Monoclinic RbO2Cl from first principles

This crystal was built from NaO2Cl (C2/c) by replacing Na by Rb.

Method
Our DFT code relaxed the cell in PBEsol, with our DFT code's soft PAW datasets, plane waves to 420 eV, Gaussian smearing of 0.02 eV. That geometry also served for the hybrid DD-r2SCANH (our DFT code). A copy was also relaxed with the hybrid HSE06 (our DFT code) and the machine-learned potential MACE-MPA-0.

Computing times, on virtual CPUs of a shared AMD EPYC server
Method | k-points | One run
PBEsol (our DFT code) | 6×6×4 | 32 s on 1 CPU
DD-r2SCANH (our DFT code) | 3×3×2 | 55 s on 1 CPU
HSE06 (our DFT code) | 3×3×2 | 34 s on 1 CPU
HSE06 (Quantum ESPRESSO) | 3×3×2 | not given
HSE06+BSE (VASP) | 5×5×4 | not given
MACE-MPA-0 | n/a | under 1 s on 1 CPU
One run is the wall time to compute the 8-atom cell from scratch, at fixed geometry with those k-points, plus any analysis of its bands, orbitals and charges, which differs between methods. One run of DD-r2SCANH (our DFT code) leaves out the run for its permittivity. Semilocal runs correct the energies, forces and stresses of HSE06 (our DFT code) for a coarse k-mesh, and a single run's time leaves them out. The time of a method with +BSE in its name includes its semilocal bands and screening, but not the run whose gap it borrows.

DD-r2SCANH is a dielectric-dependent global hybrid on r2SCAN, whose share of exact exchange is 1/ε∞. By the cell's electronic permittivity in r2SCAN, 1/ε∞ is 46.1%. The HSE06 k-mesh is coarse, which can put its gap about 0.05 eV off.

Structure
Monoclinic, C2/c (No. 15), with a = 7.391 Å, b = 7.344 Å, c = 7.533 Å, β = 111.2°
O 8f (0.110, 0.217, 0.149)
Rb 4e (0, 0.148, 3/4)
Cl 4e (0, 0.338, 1/4)

Rb has 6 O at 2.86 to 2.97 Å.

Properties
Property | Method and value
Band gap (eV) | PBEsol gives 2.78, HSE06 gives 4.70, DD-r2SCANH gives 7.71
Formation energy (eV/atom) | PBEsol gives −0.751, HSE06 gives −0.645, MACE-MPA-0 gives −0.866
Volume per atom (Å³) | PBEsol gives 23.82, HSE06 gives 24.93, MACE-MPA-0 gives 26.54
Mean static permittivity | PBEsol gives 4.4
Harmonic-mean electron mass (m_e) | PBEsol gives 2.358
Harmonic-mean hole mass (m_e) | PBEsol gives 3.85, HSE06 gives 4.21
Mean electronic permittivity | PBEsol gives 2.27
Highest TO phonon at Γ (cm⁻¹) | PBEsol gives 854, HSE06 gives 901, MACE-MPA-0 gives 799

In PBEsol the gap is direct; the valence edge is mainly O p and Cl p; the conduction edge is mainly O p and Cl p. Local-orbital PBEsol+D3 in the program SIESTA has no result, as its relaxation didn't settle in 14 steps. r2SCAN in our DFT code has no result, as its relaxation didn't settle in 14 steps. Excitons were added by the Bethe-Salpeter equation (HSE06+BSE, in VASP), on r2SCAN bands moved rigidly to the gap of HSE06. In tests, such excitons' binding energies lay 10 to 90% above those of published calculations. The ions are held still. In a polar crystal their screening weakens the real binding, at times severalfold if it is well under 1 eV. HSE06's gap is often 1 to 3 eV too narrow in a wide-gap crystal, and about 1 eV in a thin film, which puts the excitons too low by as much, and an index up to 15% too high. In HSE06+BSE, the lowest direct exciton's binding energy is 3.89 eV and the lowest bright exciton's energy is 3.20 eV. The binding energy counts from the smallest direct gap, and that exciton is dark or weak.

Stability
At 0 K, PBEsol finds it unstable against strain.